Relaxed structures: In7GaSe8

One point defect at a time was put into a sheet of In7GaSe8: Ga-on-Se antisite (site 3 of 4); Se-on-In antisite (site 1 of 3); In vacancy (site 3 of 3). The perfect cell has 32 atoms. Its lattice was held, and the atoms relaxed.

A sheet of In7GaSe8, relaxed in r2SCAN:
32
Lattice="0 13.8684 0 -8.0069 0 0 0 0 18.4784" pbc="T T F"
Se 0 0 6.519
Se -4.003 6.934 6.519
Se -6.096 3.52 6.671
Se -1.911 3.52 6.671
Se 0 6.828 6.671
Se -5.914 10.454 6.671
Se -2.093 10.454 6.671
Se -4.003 13.763 6.671
Ga 0 4.623 7.82
Ga -4.003 11.557 7.82
In -6.038 1.137 7.863
In -1.969 1.137 7.863
In -4.003 4.661 7.863
In -5.972 8.071 7.863
In -2.035 8.071 7.863
In 0 11.595 7.863
In 0 4.622 10.474
In -4.003 11.557 10.474
In -6.023 1.145 10.649
In -1.984 1.145 10.649
In -4.003 4.644 10.649
In -5.987 8.079 10.649
In -2.02 8.079 10.649
In 0 11.578 10.649
Se -6.041 3.488 11.857
Se -1.966 3.488 11.857
Se 0 6.892 11.856
Se -5.969 10.422 11.857
Se -2.038 10.422 11.857
Se -4.003 13.826 11.856
Se 0 0 11.965
Se -4.003 6.934 11.965

A sheet of In7GaSe8, relaxed in PBEsol:
32
Lattice="0 13.7376 0 -7.9314 0 0 0 0 18.4784" pbc="T T F"
Se 0 0 6.513
Se -3.966 6.869 6.513
Se -6.038 3.486 6.661
Se -1.894 3.486 6.661
Se 0 6.765 6.661
Se -5.859 10.355 6.661
Se -2.072 10.355 6.661
Se -3.966 13.634 6.661
Ga 0 4.579 7.829
Ga -3.966 11.448 7.829
In -5.981 1.126 7.874
In -1.951 1.126 7.874
In -3.966 4.617 7.874
In -5.917 7.995 7.874
In -2.015 7.995 7.874
In 0 11.486 7.874
In 0 4.579 10.463
In -3.966 11.448 10.463
In -5.966 1.134 10.639
In -1.965 1.134 10.639
In -3.966 4.6 10.639
In -5.931 8.003 10.639
In -2.001 8.003 10.639
In 0 11.469 10.639
Se -5.987 3.457 11.866
Se -1.944 3.457 11.866
Se 0 6.823 11.865
Se -5.91 10.326 11.866
Se -2.021 10.326 11.866
Se -3.966 13.692 11.865
Se 0 0 11.973
Se -3.966 6.869 11.973

A neutral Ga-on-Se antisite (site 3 of 4) in a sheet of In7GaSe8, 32-atom cell, spin-polarized, relaxed in r2SCAN:
32
Lattice="0 13.8684 0 -8.0069 0 0 0 0 18.4784" pbc="T T F"
Se -4.003 6.93 6.485
Se -6.059 3.624 6.625
Se -1.948 3.624 6.625
Se -5.85 10.362 6.608
Se -2.157 10.362 6.608
Se -4.003 13.749 6.564
Se 0 6.843 6.691
Ga 0 13.852 7.141
In -5.859 1.291 7.841
In -2.148 1.291 7.841
Ga 0 4.632 7.812
In 0 11.368 7.758
Ga -4.003 11.548 7.786
In -4.003 4.726 7.896
In -5.941 8.04 7.875
In -2.066 8.04 7.875
In 0 4.609 10.472
In -4.003 11.561 10.455
In -5.933 1.181 10.639
In -2.074 1.181 10.639
In 0 11.469 10.563
In -4.003 4.651 10.683
In -5.972 8.076 10.658
In -2.035 8.076 10.658
Se 0 6.889 11.84
Se 0 13.847 11.764
Se -6.046 3.501 11.887
Se -1.961 3.501 11.887
Se -5.953 10.418 11.854
Se -2.054 10.418 11.854
Se -4.003 13.785 11.914
Se -4.003 6.936 11.998

A neutral Ga-on-Se antisite (site 3 of 4) in a sheet of In7GaSe8, 32-atom cell, spin-polarized, relaxed in PBEsol:
32
Lattice="0 13.7376 0 -7.9314 0 0 0 0 18.4784" pbc="T T F"
Se -3.966 6.864 6.473
Se -5.999 3.592 6.608
Se -1.933 3.592 6.608
Se -5.788 10.265 6.588
Se -2.143 10.265 6.588
Se -3.966 13.616 6.552
Se 0 6.778 6.677
Ga 0 -0.001 7.206
Ga 0 4.583 7.816
In 0 11.244 7.758
Ga -3.966 11.441 7.796
In -5.771 1.296 7.866
In -2.16 1.296 7.866
In -3.966 4.682 7.906
In -5.884 7.966 7.879
In -2.047 7.966 7.879
In -3.966 11.449 10.444
In 0 4.563 10.456
In 0 11.345 10.542
In -5.864 1.171 10.64
In -2.067 1.171 10.64
In -5.915 8.002 10.642
In -2.016 8.002 10.642
In -3.966 4.603 10.671
Se 0 6.819 11.841
Se 0 13.708 11.756
Se -5.994 3.474 11.898
Se -1.938 3.474 11.898
Se -5.893 10.321 11.862
Se -2.039 10.321 11.862
Se -3.966 13.64 11.936
Se -3.966 6.87 11.997

A neutral Se-on-In antisite (site 1 of 3) in a sheet of In7GaSe8, 32-atom cell, spin-polarized, relaxed in r2SCAN:
32
Lattice="0 13.8684 0 -8.0069 0 0 0 0 18.4784" pbc="T T F"
Se -4.095 6.97 6.526
Se -7.994 0.04 6.586
Se -6.263 3.512 6.673
Se -2.18 3.489 6.651
Se -0.104 6.848 6.681
Se -5.976 10.456 6.688
Se -2.125 10.48 6.683
Se -4.107 13.767 6.729
Ga -0.256 4.592 7.613
Ga -4.053 11.544 7.843
In -2.033 1.094 7.862
In -4.224 4.722 7.892
In -6.052 8.09 7.904
In -2.127 8.105 7.89
In -0.037 11.619 7.904
In -6.083 1.186 8.041
Se -7.93 4.361 10.042
In -3.968 11.52 10.489
In -1.937 1.096 10.626
In -4.185 4.712 10.669
In -6.02 8.109 10.692
In -1.991 8.069 10.667
In -7.979 11.636 10.693
In -5.894 1.318 10.85
Se -1.772 3.673 11.404
Se -8.001 6.829 11.827
Se -5.96 10.447 11.891
Se -1.988 10.408 11.873
Se -3.895 13.751 11.874
Se -7.951 0.073 11.998
Se -4.006 6.994 11.977
Se -5.357 3.294 12.402

A neutral Se-on-In antisite (site 1 of 3) in a sheet of In7GaSe8, 32-atom cell, spin-polarized, relaxed in PBEsol:
32
Lattice="0 13.7376 0 -7.9314 0 0 0 0 18.4784" pbc="T T F"
Se -4.059 6.939 6.484
Se -7.918 0.052 6.588
Se -6.208 3.461 6.643
Se -2.136 3.461 6.687
Se -0.097 6.765 6.721
Se -5.932 10.366 6.673
Se -2.099 10.385 6.673
Se -4.069 13.634 6.717
Ga -0.216 4.532 7.709
In -4.201 4.699 7.832
Ga -4.019 11.428 7.847
In -2.021 1.075 7.893
In -5.989 8.028 7.917
In -2.117 8.034 7.901
In -0.04 11.519 7.922
In -6.014 1.178 8.045
Se -7.793 4.217 10.118
In -3.938 11.386 10.474
In -1.96 1.091 10.636
In -4.201 4.754 10.576
In -5.988 8.044 10.683
In -1.977 7.99 10.657
In -7.91 11.556 10.691
In -5.829 1.311 10.829
Se -1.865 3.648 11.388
Se -0.006 6.702 11.777
Se -1.968 10.31 11.882
Se -5.92 10.357 11.906
Se -3.878 13.582 11.888
Se -7.882 0.113 12.008
Se -3.986 6.95 11.989
Se -5.093 3.23 12.389

A neutral In vacancy (site 3 of 3) in a sheet of In7GaSe8, 32-atom cell, spin-polarized, relaxed in r2SCAN:
31
Lattice="0 13.8684 0 -8.0069 0 0 0 0 18.4784" pbc="T T F"
Se 0 13.656 6.268
Se -4.003 13.554 6.485
Se -5.949 3.455 6.752
Se -2.058 3.455 6.752
Se -5.902 10.278 6.782
Se -2.105 10.278 6.782
Se 0 6.832 6.898
Se -4.003 6.613 7.234
In -6.062 0.929 7.621
In -1.945 0.929 7.621
Ga 0 4.48 7.589
Ga -4.003 11.47 7.855
In 0 11.523 7.87
In -6.002 8.041 8.237
In -2.005 8.041 8.237
In -4.003 4.34 8.583
In 0 4.808 10.306
In -6.008 1.202 10.375
In -1.999 1.202 10.375
In -4.003 11.646 10.518
In 0 11.754 10.672
Se -5.629 3.807 10.809
Se -2.378 3.807 10.809
In -5.92 8.163 11.013
In -2.087 8.163 11.013
Se -4.003 0.159 11.729
Se 0 0.313 11.843
Se 0 6.828 11.973
Se -6 10.648 11.962
Se -2.007 10.648 11.962
Se -4.003 6.988 12.197

A neutral In vacancy (site 3 of 3) in a sheet of In7GaSe8, 32-atom cell, spin-polarized, relaxed in PBEsol:
31
Lattice="0 13.7376 0 -7.9314 0 0 0 0 18.4784" pbc="T T F"
Se 0 13.523 6.269
Se -3.966 13.425 6.478
Se -5.876 3.423 6.754
Se -2.055 3.423 6.754
Se -5.849 10.183 6.766
Se -2.083 10.183 6.766
Se 0 6.768 6.912
Se -3.966 6.548 7.203
In -6.004 0.914 7.641
In -1.928 0.914 7.641
Ga 0 4.421 7.606
Ga -3.966 11.363 7.862
In 0 11.414 7.884
In -5.937 7.973 8.242
In -1.995 7.973 8.242
In -3.966 4.309 8.586
In 0 4.764 10.307
In -5.949 1.199 10.376
In -1.982 1.199 10.376
In -3.966 11.537 10.504
In 0 11.644 10.665
Se -5.543 3.793 10.817
Se -2.388 3.793 10.817
In -5.859 8.09 10.996
In -2.073 8.09 10.996
Se -3.966 0.154 11.743
Se 0 0.312 11.855
Se 0 6.769 11.973
Se -5.936 10.549 11.974
Se -1.995 10.549 11.974
Se -3.966 6.85 12.145
